Relaxed structures: LuH2O2Cl

In LuH2O2Cl, one O atom in 16 (site 1 of 2) was replaced by N, P or S. All runs used one cell of 48 atoms, in which the atoms and the lattice relaxed.

LuH2O2Cl (Pnma), relaxed in r2SCAN+D3(BJ)-ATM:
{"group": "Pnma", "cell": {"a": 12.601, "b": 3.492, "c": 6.168}, "sites": [["Cl", "4c", 0.2119, 0.25, 0.3847], ["H", "4c", 0.1179, 0.75, 0.6903], ["H", "4c", 0.153, 0.25, 0.9526], ["Lu", "4c", 0.0532, 0.75, 0.2499], ["O", "4c", 0.0469, 0.75, 0.6302], ["O", "4c", 0.0799, 0.25, 0.0004]]}

N substituting for O (site 1 of 2) in LuH2O2Cl (Pnma), 1 in 16, spin-polarized, relaxed in HSE06:
48
Lattice="0 7.029 0 -0.0069 -3.5145 -6.2492 -12.8442 0 -0.0134" pbc="T T T"
O -1.052 0.879 -6.244
H -1.959 -2.636 -5.958
H -1.971 0.879 -5.949
Cl -3.758 -0.878 -5.513
Cl -3.758 2.635 -5.513
O -7.02 -0.882 -5.442
O -7.02 2.639 -5.442
H -7.919 -0.877 -5.092
H -7.919 2.634 -5.092
Lu -12.154 -2.636 -4.737
Lu -12.212 0.879 -4.69
Lu -5.775 0.879 -4.692
Lu -5.772 4.393 -4.691
H -1.492 -0.913 -4.271
H -1.492 2.671 -4.271
O -0.594 -0.887 -3.919
Cl -10.169 -0.85 -3.907
Cl -10.169 2.607 -3.907
O -0.594 2.644 -3.919
H -8.364 0.879 -3.399
H -8.363 4.393 -3.402
O -5.413 -0.879 -3.14
O -7.441 0.879 -3.117
O -5.413 2.636 -3.14
O -7.441 4.393 -3.121
H -4.491 -0.878 -2.858
H -4.491 2.635 -2.858
Cl -2.691 0.879 -2.389
N -12.117 4.393 -2.406
Cl -2.69 4.393 -2.382
O -12.287 0.879 -2.312
H -11.389 0.879 -1.96
H -11.184 4.393 -1.992
Lu -7.081 2.636 -1.564
Lu -7.081 6.15 -1.564
Lu -0.704 2.639 -1.542
Lu -0.704 6.147 -1.542
H -4.931 0.879 -1.167
H -4.926 4.393 -1.166
Cl -9.101 0.879 -0.751
O -5.828 0.879 -0.813
O -5.824 4.393 -0.814
Cl -9.056 4.393 -0.725
H -10.936 2.68 -0.316
H -10.936 6.107 -0.316
O -1.035 0.879 -0.009
O -11.853 2.653 -0.018
O -11.853 6.133 -0.018

N substituting for O (site 1 of 2) in LuH2O2Cl (Pnma), 1 in 16, spin-polarized, relaxed in PBEsol:
48
Lattice="0 6.9472 0 -0.0179 -3.4736 -6.1585 -12.5341 0 -0.0362" pbc="T T T"
H -1.979 -2.605 -5.889
H -1.989 0.868 -5.868
O -6.88 -0.875 -5.361
Cl -3.609 -0.87 -5.432
O -6.88 2.612 -5.361
Cl -3.609 2.606 -5.432
H -7.79 -0.868 -4.986
H -7.79 2.605 -4.986
Lu -11.871 -2.605 -4.701
Lu -11.913 0.868 -4.666
Lu -5.623 0.868 -4.624
Lu -5.62 4.342 -4.62
H -1.533 -0.895 -4.26
H -1.533 2.632 -4.26
O -0.623 -0.87 -3.886
O -0.623 2.606 -3.886
Cl -9.886 -0.852 -3.849
Cl -9.886 2.588 -3.849
H -8.221 0.868 -3.353
H -8.223 4.342 -3.353
O -5.271 -0.867 -3.094
O -7.28 0.868 -3.072
O -5.271 2.604 -3.094
O -7.282 4.342 -3.071
H -4.331 -0.865 -2.81
H -4.331 2.601 -2.81
Cl -2.698 0.868 -2.356
N -11.84 4.342 -2.409
Cl -2.692 4.342 -2.362
O -11.965 0.868 -2.324
H -10.899 4.342 -1.975
H -11.057 0.868 -1.948
Lu -6.921 2.605 -1.537
Lu -0.689 2.616 -1.544
Lu -6.921 6.079 -1.537
Lu -0.689 6.068 -1.544
H -4.752 0.868 -1.182
H -4.747 4.342 -1.179
O -5.658 0.868 -0.799
O -5.656 4.342 -0.8
Cl -8.946 0.868 -0.737
Cl -8.887 4.342 -0.7
H -10.604 2.646 -0.355
H -10.604 6.038 -0.355
O -11.54 2.628 -0.056
O -11.54 6.056 -0.056
O -1.024 0.868 -0.024
O -1.035 4.342 -0.007

N substituting for O (site 1 of 2) in LuH2O2Cl (Pnma), 1 in 16, spin-polarized, relaxed in r2SCAN:
48
Lattice="0 7.0023 0 -0.0098 -3.5011 -6.196 -12.7395 0 -0.0193" pbc="T T T"
O -1.053 0.875 -6.187
H -1.959 -2.626 -5.895
H -1.972 0.875 -5.883
Cl -3.705 -0.876 -5.482
Cl -3.705 2.627 -5.482
O -6.964 -0.88 -5.391
O -6.964 2.63 -5.391
H -7.863 -0.874 -5.029
H -7.863 2.625 -5.029
Lu -12.045 -2.626 -4.706
Lu -12.1 0.875 -4.663
Lu -5.713 0.875 -4.652
Lu -5.711 4.376 -4.65
H -1.492 -0.909 -4.26
H -1.492 2.66 -4.26
O -0.594 -0.881 -3.897
Cl -10.069 -0.85 -3.855
Cl -10.069 2.601 -3.855
O -0.594 2.632 -3.897
H -8.309 0.875 -3.387
H -8.311 4.376 -3.388
O -5.364 -0.875 -3.106
O -7.385 0.875 -3.098
O -5.364 2.625 -3.106
O -7.388 4.376 -3.1
H -4.441 -0.874 -2.816
H -4.441 2.624 -2.816
Cl -2.694 0.875 -2.385
N -12.034 4.376 -2.39
Cl -2.694 4.376 -2.382
O -12.183 0.875 -2.302
H -11.104 4.376 -1.966
H -11.287 0.875 -1.937
Lu -7.038 2.626 -1.551
Lu -7.038 6.127 -1.551
Lu -0.709 2.631 -1.535
Lu -0.709 6.121 -1.535
H -4.884 0.875 -1.177
H -4.879 4.376 -1.175
O -5.779 0.875 -0.809
O -5.776 4.376 -0.811
Cl -9.052 0.875 -0.725
Cl -9.002 4.376 -0.699
H -10.828 2.67 -0.342
H -10.828 6.083 -0.342
O -1.031 0.875 -0.005
O -11.746 2.645 -0.036
O -11.746 6.108 -0.036

N substituting for O (site 1 of 2) in LuH2O2Cl (Pnma), 1 in 16, spin-polarized, relaxed in r2SCAN+D3(BJ)-ATM:
48
Lattice="0 6.9862 0 -0.0129 -3.4931 -6.1634 -12.6446 0 -0.0257" pbc="T T T"
O -1.056 0.873 -6.153
H -1.958 -2.62 -5.856
H -1.973 0.873 -5.844
Cl -3.655 -0.875 -5.461
Cl -3.655 2.621 -5.461
O -6.917 -0.878 -5.364
O -6.917 2.625 -5.364
H -7.815 -0.872 -4.999
H -7.815 2.618 -4.999
Lu -11.948 -2.62 -4.693
Lu -12.006 0.873 -4.647
Lu -5.663 0.873 -4.63
Lu -5.661 4.366 -4.627
H -1.493 -0.909 -4.246
H -1.493 2.656 -4.246
O -0.596 -0.88 -3.881
O -0.596 2.627 -3.881
Cl -9.978 -0.849 -3.832
Cl -9.978 2.596 -3.832
H -8.258 0.873 -3.378
H -8.263 4.366 -3.378
O -5.322 -0.872 -3.091
O -7.335 0.873 -3.084
O -5.322 2.618 -3.091
O -7.34 4.366 -3.085
H -4.4 -0.871 -2.796
H -4.4 2.618 -2.796
Cl -2.695 0.873 -2.38
N -11.942 4.366 -2.383
Cl -2.695 4.366 -2.378
O -12.091 0.873 -2.296
H -11.014 4.366 -1.957
H -11.195 0.873 -1.928
Lu -6.995 2.619 -1.545
Lu -0.713 2.626 -1.528
Lu -6.995 6.113 -1.545
Lu -0.713 6.106 -1.528
H -4.839 0.873 -1.179
H -4.836 4.366 -1.177
O -5.734 0.873 -0.809
O -5.732 4.366 -0.81
Cl -9.008 0.873 -0.715
Cl -8.954 4.366 -0.692
H -10.736 2.667 -0.357
H -10.736 6.065 -0.357
O -1.029 0.873 -0.006
O -11.652 2.641 -0.045
O -11.652 6.092 -0.045

P substituting for O (site 1 of 2) in LuH2O2Cl (Pnma), 1 in 16, spin-polarized, relaxed in HSE06:
48
Lattice="0 7.044 0 -0.0315 -3.522 -6.3932 -13.1718 0 -0.0654" pbc="T T T"
O -1.202 -2.641 -6.393
O -1.21 0.88 -6.334
H -2.104 -2.641 -6.049
H -2.124 0.88 -6.023
O -7.138 -0.906 -5.6
Cl -3.898 -0.888 -5.637
Cl -3.898 2.649 -5.637
O -7.138 2.667 -5.6
H -8.057 -0.882 -5.305
H -8.057 2.643 -5.305
Lu -12.507 -2.641 -5.059
Lu -5.93 -2.641 -4.826
Lu -12.703 0.88 -4.805
Lu -5.948 0.88 -4.844
H -1.569 -0.998 -4.33
Cl -10.515 -0.768 -4.257
Cl -10.515 2.529 -4.257
H -1.569 2.759 -4.33
O -0.667 -0.947 -3.992
O -0.667 2.708 -3.992
H -8.5 0.88 -3.478
H -8.504 4.402 -3.482
O -5.551 -0.879 -3.266
O -5.551 2.64 -3.266
O -7.566 0.88 -3.233
O -7.576 4.402 -3.22
H -4.622 -0.871 -3.007
H -4.622 2.632 -3.007
P -12.153 4.402 -2.461
O -12.779 0.88 -2.407
Cl -2.81 0.88 -2.448
Cl -2.784 4.402 -2.393
H -11.87 0.88 -2.088
H -10.937 4.402 -1.766
Lu -7.167 -0.876 -1.637
Lu -7.167 2.637 -1.637
Lu -0.884 2.619 -1.51
Lu -0.884 6.186 -1.51
H -5.028 0.88 -1.203
H -5.011 4.402 -1.183
Cl -9.212 0.88 -0.873
O -5.935 0.88 -0.872
O -5.923 4.402 -0.869
Cl -9 4.402 -0.697
H -11.406 2.751 -0.382
H -11.406 6.054 -0.382
O -12.311 2.638 -0.075
O -12.311 6.167 -0.075

P substituting for O (site 1 of 2) in LuH2O2Cl (Pnma), 1 in 16, spin-polarized, relaxed in r2SCAN:
48
Lattice="0 7.0193 0 -0.0411 -3.5097 -6.3361 -12.9708 0 -0.0854" pbc="T T T"
O -1.179 -2.632 -6.339
O -1.195 0.877 -6.285
H -2.078 -2.632 -5.978
H -2.108 0.877 -5.96
Cl -3.823 -0.884 -5.609
Cl -3.823 2.639 -5.609
O -7.064 -0.909 -5.546
O -7.064 2.664 -5.546
H -7.977 -0.882 -5.221
H -7.977 2.636 -5.221
Lu -12.28 -2.632 -5.063
Lu -12.478 0.877 -4.795
Lu -5.865 0.877 -4.803
Lu -5.843 4.387 -4.783
H -1.558 -0.982 -4.33
H -1.558 2.737 -4.33
Cl -10.291 -0.772 -4.207
Cl -10.291 2.527 -4.207
O -0.658 -0.934 -3.976
O -0.658 2.689 -3.976
H -8.419 0.877 -3.465
H -8.426 4.387 -3.468
O -5.475 -0.876 -3.229
O -7.486 0.877 -3.205
O -5.475 2.63 -3.229
O -7.499 4.387 -3.193
H -4.547 -0.869 -2.96
H -4.547 2.624 -2.96
P -11.974 4.387 -2.482
O -12.556 0.877 -2.412
Cl -2.794 0.877 -2.449
Cl -2.774 4.387 -2.401
H -11.646 0.877 -2.081
H -10.761 4.387 -1.788
Lu -7.099 2.628 -1.62
Lu -7.099 6.146 -1.62
Lu -0.876 2.612 -1.511
Lu -0.876 6.163 -1.511
H -4.958 0.877 -1.221
H -4.937 4.387 -1.197
Cl -9.167 0.877 -0.861
O -5.858 0.877 -0.866
O -5.846 4.387 -0.863
Cl -8.91 4.387 -0.656
H -11.174 2.743 -0.432
H -11.174 6.031 -0.432
O -12.08 2.646 -0.108
O -12.08 6.128 -0.108

P substituting for O (site 1 of 2) in LuH2O2Cl (Pnma), 1 in 16, spin-polarized, relaxed in r2SCAN+D3(BJ)-ATM:
48
Lattice="0 7.008 0 -0.0487 -3.504 -6.2998 -12.8399 0 -0.1014" pbc="T T T"
O -1.17 -2.628 -6.304
O -1.193 0.876 -6.252
H -2.064 -2.628 -5.931
H -2.102 0.876 -5.919
Cl -3.775 -0.883 -5.595
Cl -3.775 2.635 -5.595
O -7.015 -0.911 -5.518
O -7.015 2.663 -5.518
H -7.924 -0.881 -5.182
H -7.924 2.633 -5.182
Lu -12.137 -2.628 -5.068
Lu -12.34 0.876 -4.787
Lu -5.811 0.876 -4.782
Lu -5.787 4.38 -4.762
H -1.553 -0.979 -4.319
H -1.553 2.731 -4.319
Cl -10.156 -0.772 -4.177
Cl -10.156 2.524 -4.177
O -0.656 -0.931 -3.959
O -0.656 2.683 -3.959
H -8.363 0.876 -3.457
H -8.371 4.38 -3.461
O -5.423 -0.874 -3.216
O -7.432 0.876 -3.188
O -5.423 2.626 -3.216
O -7.446 4.38 -3.178
H -4.496 -0.868 -2.941
H -4.496 2.62 -2.941
Cl -2.784 0.876 -2.45
P -11.854 4.38 -2.494
O -12.417 0.876 -2.414
Cl -2.769 4.38 -2.404
H -11.508 0.876 -2.081
H -10.643 4.38 -1.801
Lu -7.048 2.624 -1.615
Lu -7.048 6.136 -1.615
Lu -0.873 2.609 -1.507
Lu -0.873 6.151 -1.507
H -4.905 0.876 -1.232
H -4.884 4.38 -1.207
Cl -9.125 0.876 -0.853
O -5.802 0.876 -0.867
O -5.79 4.38 -0.865
Cl -8.846 4.38 -0.637
H -11.034 2.747 -0.463
H -11.034 6.013 -0.463
O -11.936 2.654 -0.127
O -11.936 6.106 -0.127

S substituting for O (site 1 of 2) in LuH2O2Cl (Pnma), 1 in 16, relaxed in HSE06:
48
Lattice="0 7.0625 0 -0.0003 -3.5313 -6.3853 -12.9624 0 -0.0007" pbc="T T T"
O -1.123 -2.648 -6.372
O -12.066 -0.92 -6.338
O -1.098 0.883 -6.337
O -12.066 2.686 -6.338
H -2.035 -2.648 -6.055
H -2.018 0.883 -6.045
O -7.048 -0.897 -5.586
Cl -3.808 -0.888 -5.615
O -7.048 2.663 -5.586
Cl -3.808 2.654 -5.615
H -7.964 -0.882 -5.275
H -7.964 2.648 -5.275
Lu -12.284 -2.648 -4.903
Lu -5.842 -2.648 -4.81
Lu -5.848 0.883 -4.82
Lu -12.412 0.883 -4.725
H -1.528 -0.945 -4.329
H -1.528 2.711 -4.329
Cl -10.23 -0.8 -4.164
Cl -10.23 2.565 -4.164
O -0.629 -0.925 -3.98
O -0.629 2.691 -3.98
H -8.394 0.883 -3.468
H -8.404 4.414 -3.476
O -5.462 -0.886 -3.244
O -7.463 0.883 -3.208
O -5.462 2.652 -3.244
O -7.48 4.414 -3.201
H -4.534 -0.883 -2.982
H -4.534 2.648 -2.982
Cl -2.746 0.883 -2.43
Cl -2.7 4.414 -2.376
O -12.481 0.883 -2.334
S -12.022 4.414 -2.297
H -11.572 0.883 -2.011
H -10.813 4.414 -1.705
Lu -7.09 -0.877 -1.631
Lu -7.09 2.643 -1.631
Lu -0.793 2.603 -1.509
Lu -0.793 6.225 -1.509
H -4.958 0.883 -1.179
H -4.95 4.414 -1.168
Cl -9.133 0.883 -0.854
O -5.866 0.883 -0.854
O -5.862 4.414 -0.852
Cl -8.985 4.414 -0.725
H -11.156 2.677 -0.261
H -11.156 6.152 -0.261

S substituting for O (site 1 of 2) in LuH2O2Cl (Pnma), 1 in 16, relaxed in PBEsol:
48
Lattice="0 6.9755 0 -0.0103 -3.4877 -6.2904 -12.6251 0 -0.021" pbc="T T T"
O -1.108 -2.616 -6.282
O -11.728 -0.885 -6.271
O -1.094 0.872 -6.255
O -11.728 2.629 -6.271
H -2.036 -2.616 -5.958
H -2.032 0.872 -5.963
O -6.906 -0.891 -5.509
Cl -3.656 -0.876 -5.54
O -6.906 2.635 -5.509
Cl -3.656 2.62 -5.54
H -7.829 -0.871 -5.159
H -7.829 2.615 -5.159
Lu -11.953 -2.616 -4.87
Lu -5.689 0.872 -4.755
Lu -5.683 -2.616 -4.742
Lu -12.077 0.872 -4.681
H -1.558 -0.926 -4.305
H -1.558 2.67 -4.305
Cl -9.897 -0.804 -4.103
Cl -9.897 2.548 -4.103
O -0.651 -0.91 -3.926
O -0.651 2.654 -3.926
H -8.243 0.872 -3.429
H -8.255 4.36 -3.438
O -5.31 -0.874 -3.199
O -7.297 0.872 -3.161
O -5.31 2.618 -3.199
O -7.315 4.36 -3.152
H -4.366 -0.872 -2.932
H -4.366 2.616 -2.932
Cl -2.742 0.872 -2.396
Cl -2.708 4.36 -2.353
O -12.124 0.872 -2.328
S -11.702 4.36 -2.307
H -11.205 0.872 -1.979
H -10.474 4.36 -1.693
Lu -6.928 -0.865 -1.606
Lu -6.928 2.609 -1.606
Lu -0.789 2.577 -1.502
Lu -0.789 6.143 -1.502
H -4.775 0.872 -1.204
H -4.768 4.36 -1.194
Cl -8.995 0.872 -0.853
O -5.689 0.872 -0.84
O -5.686 4.36 -0.84
Cl -8.801 4.36 -0.68
H -10.792 2.651 -0.298
H -10.792 6.069 -0.298

S substituting for O (site 1 of 2) in LuH2O2Cl (Pnma), 1 in 16, relaxed in r2SCAN:
48
Lattice="0 7.0302 0 -0.0005 -3.5151 -6.332 -12.837 0 -0.0012" pbc="T T T"
O -1.111 -2.636 -6.313
O -11.932 -0.909 -6.289
O -1.092 0.879 -6.284
O -11.932 2.666 -6.289
H -2.022 -2.636 -5.984
H -2.013 0.879 -5.985
Cl -3.747 -0.883 -5.584
Cl -3.747 2.64 -5.584
O -6.987 -0.896 -5.536
O -6.987 2.653 -5.536
H -7.898 -0.88 -5.202
H -7.898 2.637 -5.202
Lu -12.148 -2.636 -4.869
Lu -5.771 -2.636 -4.768
Lu -5.776 0.879 -4.779
Lu -12.273 0.879 -4.687
H -1.528 -0.932 -4.32
H -1.528 2.69 -4.32
Cl -10.094 -0.802 -4.106
Cl -10.094 2.559 -4.106
O -0.632 -0.915 -3.954
O -0.632 2.673 -3.954
H -8.332 0.879 -3.457
H -8.344 4.394 -3.464
O -5.403 -0.882 -3.208
O -7.401 0.879 -3.186
O -5.403 2.64 -3.208
O -7.419 4.394 -3.179
H -4.476 -0.881 -2.934
H -4.476 2.639 -2.934
Cl -2.745 0.879 -2.422
Cl -2.706 4.394 -2.376
O -12.348 0.879 -2.314
S -11.912 4.394 -2.282
H -11.44 0.879 -1.976
H -10.702 4.394 -1.686
Lu -7.041 -0.873 -1.615
Lu -7.041 2.631 -1.615
Lu -0.799 2.593 -1.502
Lu -0.799 6.195 -1.502
H -4.904 0.879 -1.194
H -4.896 4.394 -1.182
Cl -9.09 0.879 -0.835
O -5.808 0.879 -0.847
O -5.805 4.394 -0.846
Cl -8.922 4.394 -0.692
H -11.022 2.664 -0.278
H -11.022 6.124 -0.278

S substituting for O (site 1 of 2) in LuH2O2Cl (Pnma), 1 in 16, relaxed in r2SCAN+D3(BJ)-ATM:
48
Lattice="0 7.0152 0 -0.0038 -3.5076 -6.2984 -12.7389 0 -0.0078" pbc="T T T"
O -1.108 -2.631 -6.278
O -11.832 -0.899 -6.263
O -1.093 0.877 -6.251
O -11.832 2.653 -6.263
H -2.015 -2.631 -5.941
H -2.011 0.877 -5.945
Cl -3.704 -0.881 -5.568
Cl -3.704 2.635 -5.568
O -6.944 -0.896 -5.508
O -6.944 2.65 -5.508
H -7.852 -0.88 -5.166
H -7.852 2.633 -5.166
Lu -12.046 -2.631 -4.855
Lu -5.728 0.877 -4.757
Lu -5.721 -2.631 -4.746
Lu -12.17 0.877 -4.67
H -1.527 -0.927 -4.307
H -1.527 2.681 -4.307
Cl -9.996 -0.805 -4.076
Cl -9.996 2.559 -4.076
O -0.634 -0.912 -3.935
O -0.634 2.666 -3.935
H -8.296 4.385 -3.455
H -8.283 0.877 -3.449
O -5.358 -0.879 -3.193
O -7.355 0.877 -3.171
O -5.358 2.633 -3.193
O -7.373 4.385 -3.163
H -4.433 -0.879 -2.913
H -4.433 2.633 -2.913
Cl -2.741 0.877 -2.421
Cl -2.706 4.385 -2.376
O -12.247 0.877 -2.306
S -11.822 4.385 -2.279
H -11.34 0.877 -1.964
H -10.614 4.385 -1.678
Lu -7 -0.871 -1.609
Lu -7 2.625 -1.609
Lu -0.802 2.588 -1.495
Lu -0.802 6.181 -1.495
H -4.86 0.877 -1.201
H -4.852 4.385 -1.189
Cl -9.053 0.877 -0.829
O -5.761 0.877 -0.846
O -5.758 4.385 -0.845
Cl -8.87 4.385 -0.674
H -10.921 2.661 -0.294
H -10.921 6.108 -0.294
